Relaxed structures: AlB2N3

In AlB2N3, every N atom was replaced by P or As. Each began in the structure of AlB2N3, and the atoms and the lattice relaxed within its symmetry.

AlB2N3 (I-4m2), relaxed in PW91 (VASP):
{"group": "I-4m2", "cell": {"a": 2.722, "c": 11.962}, "sites": [["Al", "2b", 0, 0, 0.5], ["B", "4e", 0, 0, 0.1757], ["N", "2c", 0, 0.5, 0.25], ["N", "4f", 0, 0.5, 0.6027]]}

AlB2P3 (I-4m2), relaxed in PBEsol (Quantum ESPRESSO):
{"group": "I-4m2", "cell": {"a": 3.37, "c": 14.995}, "sites": [["Al", "2b", 0, 0, 0.5], ["B", "4e", 0, 0, 0.1765], ["P", "2c", 0, 0.5, 0.25], ["P", "4f", 0, 0.5, 0.6041]]}

AlB2P3 (I-4m2), relaxed in PBE (CP2K):
{"group": "I-4m2", "cell": {"a": 3.398, "c": 15.065}, "sites": [["Al", "2b", 0, 0, 0.5], ["B", "4e", 0, 0, 0.1763], ["P", "2c", 0, 0.5, 0.25], ["P", "4f", 0, 0.5, 0.6035]]}

AlB2As3 (I-4m2), relaxed in PW91 (VASP):
{"group": "I-4m2", "cell": {"a": 3.586, "c": 15.784}, "sites": [["Al", "2b", 0, 0, 0.5], ["As", "2c", 0, 0.5, 0.25], ["As", "4f", 0, 0.5, 0.6017], ["B", "4e", 0, 0, 0.1756]]}

AlB2As3 (I-4m2), relaxed in PBE (CP2K):
{"group": "I-4m2", "cell": {"a": 3.592, "c": 15.787}, "sites": [["Al", "2b", 0, 0, 0.5], ["As", "2c", 0, 0.5, 0.25], ["As", "4f", 0, 0.5, 0.6016], ["B", "4e", 0, 0, 0.1755]]}
